Relaxed structures: Ca2Ag2Al3

In Ca2Ag2Al3, one Ag atom in 12 was replaced by Zn, Pd or Cd. All runs used one cell of 42 atoms, in which the atoms and the lattice relaxed.

Ca2Ag2Al3 (C2/m), relaxed in r2SCAN:
{"group": "C2/m", "cell": {"a": 10.594, "b": 4.479, "c": 7.016, "beta": 116.24}, "sites": [["Ag", "4i", 0.1318, 0.5, 0.2256], ["Al", "2a", 0, 0, 0], ["Al", "4i", 0.112, 0, 0.433], ["Ca", "4i", 0.1516, 0.5, 0.7734]]}

Ca2Ag2Al3 (C2/m), relaxed in PBEsol:
{"group": "C2/m", "cell": {"a": 10.522, "b": 4.433, "c": 6.979, "beta": 116.36}, "sites": [["Ag", "4i", 0.1311, 0.5, 0.2228], ["Al", "2a", 0, 0, 0], ["Al", "4i", 0.1142, 0, 0.436], ["Ca", "4i", 0.1515, 0.5, 0.7739]]}

Ca2Ag2Al3 (C2/m), relaxed in HSE06:
{"group": "C2/m", "cell": {"a": 10.657, "b": 4.518, "c": 7.037, "beta": 116.24}, "sites": [["Ag", "4i", 0.131, 0.5, 0.2263], ["Al", "2a", 0, 0, 0], ["Al", "4i", 0.1099, 0, 0.4319], ["Ca", "4i", 0.1526, 0.5, 0.7722]]}

Zn substituting for Ag in Ca2Ag2Al3 (C2/m), 1 in 12, relaxed in r2SCAN:
42
Lattice="-2.1961 6.7023 -6.2994 -2.1961 -6.7023 -6.2994 -10.6024 0 -0.0447" pbc="T T T"
Al -14.984 0 -12.637
Ag -9.002 0 -11.265
Ca -12.012 0 -11.149
Al -9.751 -2.229 -9.868
Al -4.706 0 -9.916
Al -9.751 2.229 -9.868
Al -7.449 0 -9.08
Al -12.496 -2.21 -9.013
Al -12.496 2.21 -9.013
Zn -2.933 0 -7.857
Ag -2.9 -4.455 -7.8
Ca -5.172 -2.22 -7.793
Ca -5.172 2.22 -7.793
Ag -2.9 4.455 -7.8
Ca -10.496 -4.467 -7.696
Ag -8.181 -2.234 -7.693
Ca -10.511 0 -7.692
Ag -8.181 2.234 -7.693
Ca -10.496 4.467 -7.696
Al -7.496 -4.467 -6.325
Al -2.204 -2.212 -6.307
Al -7.505 0 -6.321
Al -2.204 2.212 -6.307
Al -7.496 4.467 -6.325
Ca -4.498 -4.452 -4.951
Ca -4.493 0 -4.96
Ca -4.498 4.452 -4.951
Ca -9.821 -2.243 -4.856
Ag -6.812 -2.23 -4.948
Ca -9.821 2.243 -4.856
Ag -6.812 2.23 -4.948
Ag -12.088 -4.479 -4.81
Ag -12.084 0 -4.836
Ag -12.088 4.479 -4.81
Al -2.467 -2.232 -3.617
Al -7.579 0 -3.568
Al -2.467 2.232 -3.617
Al -5.228 -2.232 -2.774
Al -5.228 2.232 -2.774
Al -10.339 0 -2.724
Ca -2.976 0 -1.484
Ag -5.988 0 -1.4

Zn substituting for Ag in Ca2Ag2Al3 (C2/m), 1 in 12, relaxed in PBEsol:
42
Lattice="-2.165 6.6336 -6.2528 -2.165 -6.6336 -6.2528 -10.5284 0 -0.0178" pbc="T T T"
Al -14.848 0 -12.52
Ag -8.903 0 -11.156
Ca -11.89 0 -11.08
Al -9.699 -2.207 -9.778
Al -4.56 0 -9.799
Al -9.699 2.207 -9.778
Al -12.469 -2.188 -8.963
Al -7.334 0 -9.004
Al -12.469 2.188 -8.963
Ag -2.857 -4.412 -7.678
Ca -5.125 -2.199 -7.7
Zn -2.897 0 -7.707
Ca -5.125 2.199 -7.7
Ag -2.857 4.412 -7.678
Ca -10.402 -4.422 -7.65
Ag -8.114 -2.211 -7.636
Ca -10.418 0 -7.648
Ag -8.114 2.211 -7.636
Ca -10.402 4.422 -7.65
Al -7.428 -4.42 -6.266
Al -2.173 -2.197 -6.259
Al -7.435 0 -6.262
Al -2.173 2.197 -6.259
Al -7.428 4.42 -6.266
Ca -4.455 -4.409 -4.877
Ag -6.742 -2.208 -4.887
Ca -4.453 0 -4.883
Ag -6.742 2.208 -4.887
Ca -4.455 4.409 -4.877
Ag -11.994 -4.432 -4.812
Ca -9.73 -2.217 -4.831
Ag -11.992 0 -4.849
Ca -9.73 2.217 -4.831
Ag -11.994 4.432 -4.812
Al -2.356 -2.207 -3.545
Al -7.555 0 -3.525
Al -2.356 2.207 -3.545
Al -5.145 -2.209 -2.745
Al -10.346 0 -2.723
Al -5.145 2.209 -2.745
Ag -5.952 0 -1.387
Ca -2.962 0 -1.437

Zn substituting for Ag in Ca2Ag2Al3 (C2/m), 1 in 12, relaxed in HSE06:
42
Lattice="-2.219 6.7518 -6.3396 -2.219 -6.7518 -6.3396 -10.66 0 -0.0636" pbc="T T T"
Al -15.084 0 -12.734
Ag -9.082 0 -11.365
Ca -12.11 0 -11.206
Al -4.817 0 -10.005
Al -9.793 -2.247 -9.935
Al -9.793 2.247 -9.935
Al -7.533 0 -9.151
Al -12.517 -2.235 -9.067
Al -12.517 2.235 -9.067
Zn -2.961 0 -7.952
Ag -2.927 -4.488 -7.887
Ca -5.201 -2.239 -7.872
Ca -5.201 2.239 -7.872
Ag -2.927 4.488 -7.887
Ca -10.559 -4.503 -7.744
Ag -8.228 -2.251 -7.731
Ca -10.574 0 -7.743
Ag -8.228 2.251 -7.731
Ca -10.559 4.503 -7.744
Al -7.549 -4.501 -6.375
Al -7.556 0 -6.37
Al -7.549 4.501 -6.375
Al -2.226 -2.234 -6.346
Al -2.226 2.234 -6.346
Ca -4.538 -4.484 -5.002
Ag -6.869 -2.246 -5.009
Ca -4.534 0 -5.008
Ag -6.869 2.246 -5.009
Ca -4.538 4.484 -5.002
Ca -9.897 -2.257 -4.878
Ag -12.162 0 -4.852
Ca -9.897 2.257 -4.878
Ag -12.164 -4.515 -4.818
Ag -12.164 4.515 -4.818
Al -2.543 -2.249 -3.663
Al -2.543 2.249 -3.663
Al -7.602 0 -3.594
Al -5.287 -2.249 -2.806
Al -5.287 2.249 -2.806
Al -10.345 0 -2.738
Ca -2.98 0 -1.522
Ag -6.011 0 -1.399

Pd substituting for Ag in Ca2Ag2Al3 (C2/m), 1 in 12, relaxed in r2SCAN:
42
Lattice="-2.1375 6.6616 -6.2987 -2.1375 -6.6616 -6.2987 -10.6191 0 0.0609" pbc="T T T"
Ca -11.865 0 -11.195
Ag -8.869 0 -11.193
Al -9.73 -2.187 -9.846
Al -4.192 0 -9.796
Al -9.73 2.187 -9.846
Al -12.74 -2.133 -8.989
Al -7.358 0 -8.982
Al -12.74 2.133 -8.989
Ca -10.434 -4.411 -7.732
Ag -2.811 -4.42 -7.677
Ag -8.156 -2.218 -7.664
Ca -5.142 -2.154 -7.669
Ca -10.497 0 -7.684
Pd -2.774 0 -7.657
Ag -8.156 2.218 -7.664
Ca -5.142 2.154 -7.669
Ca -10.434 4.411 -7.732
Ag -2.811 4.42 -7.677
Al -7.449 -4.438 -6.277
Al -2.173 -2.161 -6.3
Al -2.173 2.161 -6.3
Al -7.449 4.438 -6.277
Al -7.464 0 -6.247
Ag -12.069 -4.427 -4.928
Ag -12.069 4.427 -4.928
Ca -4.439 -4.48 -4.832
Ca -9.769 -2.264 -4.817
Ag -6.754 -2.227 -4.825
Ag -12.076 0 -4.817
Ca -4.453 0 -4.832
Ag -6.754 2.227 -4.825
Ca -9.769 2.264 -4.817
Ca -4.439 4.48 -4.832
Al -2.265 -2.263 -3.53
Al -7.681 0 -3.543
Al -2.265 2.263 -3.53
Al -5.087 -2.246 -2.696
Al -10.457 0 -2.692
Al -5.087 2.246 -2.696
Ag -5.99 0 -1.434
Ca -2.979 0 -1.422
Al -0.017 0 -0.003

Pd substituting for Ag in Ca2Ag2Al3 (C2/m), 1 in 12, relaxed in PBEsol:
42
Lattice="-2.1214 6.6054 -6.2535 -2.1214 -6.6054 -6.2535 -10.5368 0 0.0596" pbc="T T T"
Al -4.26 0 -12.504
Ca -11.786 0 -11.102
Ag -8.806 0 -11.114
Al -9.663 -2.177 -9.752
Al -9.663 2.177 -9.752
Al -4.212 0 -9.714
Al -12.61 -2.123 -8.937
Al -7.263 0 -8.941
Al -12.61 2.123 -8.937
Ca -10.354 -4.381 -7.658
Ca -10.354 4.381 -7.658
Ag -2.793 -4.385 -7.616
Ag -8.088 -2.198 -7.599
Ca -5.093 -2.151 -7.622
Ca -10.405 0 -7.625
Pd -2.752 0 -7.602
Ag -8.088 2.198 -7.599
Ca -5.093 2.151 -7.622
Ag -2.793 4.385 -7.616
Al -2.155 -2.146 -6.259
Al -2.155 2.146 -6.259
Al -7.389 -4.402 -6.231
Al -7.411 0 -6.207
Al -7.389 4.402 -6.231
Ag -11.977 -4.388 -4.887
Ag -11.977 4.388 -4.887
Ca -4.411 -4.432 -4.808
Ca -9.696 -2.233 -4.783
Ag -6.705 -2.208 -4.821
Ag -11.979 0 -4.796
Ca -4.417 0 -4.819
Ca -9.696 2.233 -4.783
Ag -6.705 2.208 -4.821
Ca -4.411 4.432 -4.808
Al -2.255 -2.234 -3.497
Al -7.579 0 -3.495
Al -2.255 2.234 -3.497
Al -5.079 -2.218 -2.701
Al -10.378 0 -2.682
Al -5.079 2.218 -2.701
Ag -5.944 0 -1.385
Ca -2.958 0 -1.409

Pd substituting for Ag in Ca2Ag2Al3 (C2/m), 1 in 12, relaxed in HSE06:
42
Lattice="-2.1578 6.7067 -6.3261 -2.1578 -6.7067 -6.3261 -10.6772 0 0.0466" pbc="T T T"
Al -4.338 0 -12.65
Ca -11.957 0 -11.262
Ag -8.941 0 -11.234
Al -9.832 -2.201 -9.905
Al -9.832 2.201 -9.905
Al -4.224 0 -9.823
Al -12.824 -2.137 -9.049
Al -7.372 0 -9.017
Al -12.824 2.137 -9.049
Ca -10.488 -4.442 -7.794
Ca -10.488 4.442 -7.794
Ag -2.826 -4.447 -7.698
Ag -8.203 -2.233 -7.718
Ca -5.169 -2.169 -7.702
Ca -10.554 0 -7.746
Pd -2.789 0 -7.681
Ag -8.203 2.233 -7.718
Ca -5.169 2.169 -7.702
Ag -2.826 4.447 -7.698
Al -7.501 -4.469 -6.312
Al -2.197 -2.169 -6.33
Al -7.513 0 -6.282
Al -2.197 2.169 -6.33
Al -7.501 4.469 -6.312
Ag -12.155 -4.456 -4.978
Ag -12.155 4.456 -4.978
Ca -9.84 -2.283 -4.851
Ag -12.157 0 -4.869
Ca -9.84 2.283 -4.851
Ca -4.484 -4.51 -4.838
Ag -6.803 -2.242 -4.838
Ca -4.495 0 -4.843
Ag -6.803 2.242 -4.838
Ca -4.484 4.51 -4.838
Al -7.765 0 -3.579
Al -2.271 -2.281 -3.539
Al -2.271 2.281 -3.539
Al -5.082 -2.261 -2.704
Al -10.529 0 -2.723
Al -5.082 2.261 -2.704
Ag -6.018 0 -1.465
Ca -2.986 0 -1.429

Cd substituting for Ag in Ca2Ag2Al3 (C2/m), 1 in 12, relaxed in r2SCAN:
42
Lattice="-2.2104 6.7315 -6.3132 -2.2104 -6.7315 -6.3132 -10.6324 0 -0.0589" pbc="T T T"
Al -15.039 0 -12.681
Ag -9.063 0 -11.294
Ca -12.076 0 -11.15
Al -4.872 0 -9.996
Al -9.769 -2.259 -9.895
Al -9.769 2.259 -9.895
Al -7.512 0 -9.113
Al -12.455 -2.3 -9.046
Al -12.455 2.3 -9.046
Cd -2.975 0 -7.874
Ag -2.926 -4.49 -7.842
Ca -5.213 -2.267 -7.83
Ca -5.213 2.267 -7.83
Ag -2.926 4.49 -7.842
Ca -10.532 -4.521 -7.703
Ag -8.212 -2.25 -7.711
Ca -10.511 0 -7.725
Ag -8.212 2.25 -7.711
Ca -10.532 4.521 -7.703
Al -12.821 -2.301 -6.367
Al -12.821 2.301 -6.367
Al -7.525 -4.488 -6.343
Al -7.525 0 -6.347
Al -7.525 4.488 -6.343
Ca -4.521 -4.458 -4.978
Ag -6.836 -2.236 -4.976
Ca -4.527 0 -4.951
Ag -6.836 2.236 -4.976
Ca -4.521 4.458 -4.978
Ca -9.85 -2.232 -4.887
Ag -12.134 0 -4.885
Ca -9.85 2.232 -4.887
Ag -12.123 -4.506 -4.781
Ag -12.123 4.506 -4.781
Al -2.485 -2.223 -3.632
Al -7.597 0 -3.588
Al -2.485 2.223 -3.632
Al -5.261 -2.238 -2.785
Al -5.261 2.238 -2.785
Al -10.385 0 -2.75
Ca -2.991 0 -1.486
Ag -6.006 0 -1.4

Cd substituting for Ag in Ca2Ag2Al3 (C2/m), 1 in 12, relaxed in PBEsol:
42
Lattice="-2.1819 6.6681 -6.2638 -2.1819 -6.6681 -6.2638 -10.5504 0 -0.0391" pbc="T T T"
Ag -8.97 0 -11.181
Ca -11.961 0 -11.069
Al -4.745 0 -9.881
Al -9.717 -2.242 -9.803
Al -9.717 2.242 -9.803
Al -12.429 -2.289 -9.001
Al -7.4 0 -9.035
Al -12.429 2.289 -9.001
Cd -2.932 0 -7.751
Ca -10.435 -4.476 -7.657
Ag -2.888 -4.455 -7.712
Ag -8.142 -2.229 -7.655
Ca -5.163 -2.247 -7.738
Ca -10.41 0 -7.683
Ag -8.142 2.229 -7.655
Ca -5.163 2.247 -7.738
Ca -10.435 4.476 -7.657
Ag -2.888 4.455 -7.712
Al -7.458 -4.445 -6.281
Al -12.706 -2.279 -6.296
Al -7.447 0 -6.29
Al -12.706 2.279 -6.296
Al -7.458 4.445 -6.281
Ca -4.485 -4.418 -4.902
Ca -9.752 -2.206 -4.867
Ag -6.763 -2.214 -4.918
Ag -12.032 0 -4.892
Ca -4.483 0 -4.878
Ca -9.752 2.206 -4.867
Ag -6.763 2.214 -4.918
Ca -4.485 4.418 -4.902
Ag -12.028 -4.463 -4.79
Ag -12.028 4.463 -4.79
Al -2.38 -2.2 -3.562
Al -2.38 2.2 -3.562
Al -7.561 0 -3.545
Al -5.178 -2.215 -2.757
Al -10.374 0 -2.753
Al -5.178 2.215 -2.757
Ag -5.968 0 -1.384
Ca -2.978 0 -1.439
Al -10.534 0 -0.04

Cd substituting for Ag in Ca2Ag2Al3 (C2/m), 1 in 12, relaxed in HSE06:
42
Lattice="-2.232 6.778 -6.3508 -2.232 -6.778 -6.3508 -10.6932 0 -0.0744" pbc="T T T"
Al -15.14 0 -12.77
Ag -9.133 0 -11.383
Ca -12.163 0 -11.215
Al -4.946 0 -10.066
Al -9.819 -2.272 -9.959
Al -9.819 2.272 -9.959
Al -7.582 0 -9.173
Al -12.497 -2.31 -9.097
Al -12.497 2.31 -9.097
Cd -3 0 -7.95
Ag -2.951 -4.516 -7.92
Ca -5.248 -2.283 -7.896
Ca -5.248 2.283 -7.896
Ag -2.951 4.516 -7.92
Ca -10.596 -4.552 -7.754
Ca -10.576 0 -7.774
Ca -10.596 4.552 -7.754
Ag -8.264 -2.265 -7.75
Ag -8.264 2.265 -7.75
Al -7.578 -4.52 -6.388
Al -12.908 -2.318 -6.422
Al -7.578 0 -6.39
Al -12.908 2.318 -6.422
Al -7.578 4.52 -6.388
Ca -4.559 -4.49 -5.02
Ag -6.895 -2.252 -5.023
Ca -4.571 0 -4.994
Ag -6.895 2.252 -5.023
Ca -4.559 4.49 -5.02
Ca -9.93 -2.249 -4.908
Ag -12.217 0 -4.906
Ca -9.93 2.249 -4.908
Ag -12.201 -4.539 -4.795
Ag -12.201 4.539 -4.795
Al -2.549 -2.241 -3.672
Al -2.549 2.241 -3.672
Al -7.636 0 -3.613
Al -5.307 -2.255 -2.812
Al -10.405 0 -2.763
Al -5.307 2.255 -2.812
Ca -2.993 0 -1.521
Ag -6.027 0 -1.406
